Relaxed structures: NiSn3

Films of NiSn3 were cut with (0001) or (10-10) faces. Each has the bulk's composition, and bare surfaces. The in-plane lattice was held at the bulk's, and all atoms relaxed.

NiSn3 (P63/m), relaxed in r2SCAN (our DFT code):
{"group": "P6_3/m", "cell": {"a": 7.105, "c": 3.986}, "sites": [["Ni", "2c", "1/3", "2/3", 0.25], ["Sn", "6h", 0.0693, 0.6936, 0.75]]}

NiSn3 (P63/m), relaxed in PBEsol (our DFT code):
{"group": "P6_3/m", "cell": {"a": 7.054, "c": 3.961}, "sites": [["Ni", "2c", "1/3", "2/3", 0.25], ["Sn", "6h", 0.0717, 0.6966, 0.75]]}

NiSn3 (P63/m), relaxed in LDA (CP2K):
{"group": "P6_3/m", "cell": {"a": 6.988, "c": 3.931}, "sites": [["Ni", "2c", "1/3", "2/3", 0.25], ["Sn", "6h", 0.0682, 0.6953, 0.75]]}

The (0001) surface of NiSn3 (P63/m), 7.9 Å film, relaxed in r2SCAN (our DFT code):
16
Lattice="7.1064 0 0 -3.5532 6.1543 0 0 0 18.9562" pbc="T T F"
Sn 2.711 0.416 6.458
Sn 5.391 2.14 6.458
Sn 2.558 3.599 6.458
Ni 0 4.103 7.197
Sn 0.923 2.091 8.474
Sn -2.204 4.31 8.474
Sn 1.281 5.908 8.474
Ni 3.553 2.051 8.765
Ni 0 4.103 10.191
Sn 2.272 0.246 10.482
Sn 5.757 1.845 10.482
Sn 2.63 4.063 10.482
Ni 3.553 2.051 11.759
Sn 0.996 2.556 12.498
Sn -1.838 4.014 12.498
Sn 0.842 5.739 12.498

The (0001) surface of NiSn3 (P63/m), 7.9 Å film, relaxed in PBEsol (our DFT code):
16
Lattice="7.0529 0 0 -3.5265 6.108 0 0 0 18.9562" pbc="T T F"
Sn 2.676 0.409 6.483
Sn 5.361 2.113 6.483
Sn 2.543 3.586 6.483
Ni 0 4.072 7.181
Sn 0.895 2.067 8.478
Sn -2.184 4.299 8.478
Sn 1.289 5.85 8.478
Ni 3.526 2.036 8.766
Ni 0 4.072 10.191
Sn 2.237 0.258 10.478
Sn 5.711 1.809 10.478
Sn 2.631 4.041 10.478
Ni 3.526 2.036 11.775
Sn 0.984 2.522 12.473
Sn -1.834 3.995 12.473
Sn 0.85 5.699 12.473

The (0001) surface of NiSn3 (P63/m), 7.9 Å film, relaxed in LDA (CP2K):
16
Lattice="6.9875 0 0 -3.4938 6.0514 0 0 0 18.9562" pbc="T T F"
Sn 2.659 0.385 6.515
Sn 5.324 2.111 6.515
Sn 2.498 3.556 6.515
Ni 0 4.034 7.327
Sn 0.919 2.002 8.476
Sn -2.22 4.254 8.476
Sn 1.301 5.847 8.476
Ni 3.494 2.017 8.851
Ni 0 4.034 10.106
Sn 2.193 0.205 10.481
Sn 5.713 1.797 10.481
Sn 2.575 4.05 10.481
Ni 3.494 2.017 11.629
Sn 0.996 2.496 12.441
Sn -1.831 3.941 12.441
Sn 0.834 5.666 12.441

The (10-10) surface of NiSn3 (P63/m), 12.2 Å film, relaxed in r2SCAN (our DFT code):
16
Lattice="3.9863 0 0 0 7.1064 0 0 0 24.3289" pbc="T T F"
Sn 0.997 4.098 6.602
Sn 0.997 1.403 7.775
Sn 2.99 6.131 8.235
Ni 2.99 3.474 8.268
Sn 0.997 4.306 9.901
Ni 0.997 7.02 10.057
Sn 2.99 1.738 10.18
Sn 2.99 5.963 11.731
Sn 0.997 1.143 12.598
Sn 0.997 5.369 14.149
Ni 2.99 0.087 14.272
Sn 2.99 2.801 14.428
Sn 0.997 0.975 16.094
Ni 0.997 3.632 16.061
Sn 2.99 5.703 16.553
Sn 2.99 3.009 17.727

The (10-10) surface of NiSn3 (P63/m), 12.2 Å film, relaxed in PBEsol (our DFT code):
16
Lattice="3.962 0 0 0 7.0529 0 0 0 24.3289" pbc="T T F"
Sn 0.99 4.145 6.648
Sn 0.99 1.411 7.785
Ni 2.971 3.404 8.274
Sn 2.971 6.076 8.276
Sn 0.99 4.214 9.931
Ni 0.99 6.932 10.073
Sn 2.971 1.697 10.21
Sn 2.971 5.888 11.734
Sn 0.99 1.165 12.595
Sn 0.99 5.356 14.119
Ni 2.971 0.121 14.256
Sn 2.971 2.839 14.398
Sn 0.99 0.977 16.053
Ni 0.99 3.649 16.055
Sn 2.971 5.642 16.544
Sn 2.971 2.908 17.681

The (10-10) surface of NiSn3 (P63/m), 12.2 Å film, relaxed in LDA (CP2K):
16
Lattice="3.9306 0 0 0 6.9875 0 0 0 24.3289" pbc="T T F"
Sn 0.983 4.041 6.69
Sn 0.983 1.359 7.82
Ni 2.948 3.39 8.32
Sn 2.948 6.012 8.292
Sn 0.983 4.203 9.97
Ni 0.983 6.881 10.095
Sn 2.948 1.694 10.212
Sn 2.948 5.832 11.757
Sn 0.983 1.156 12.572
Sn 0.983 5.293 14.117
Ni 2.948 0.107 14.233
Sn 2.948 2.784 14.359
Sn 0.983 0.976 16.037
Ni 0.983 3.597 16.009
Sn 2.948 5.628 16.509
Sn 2.948 2.946 17.639
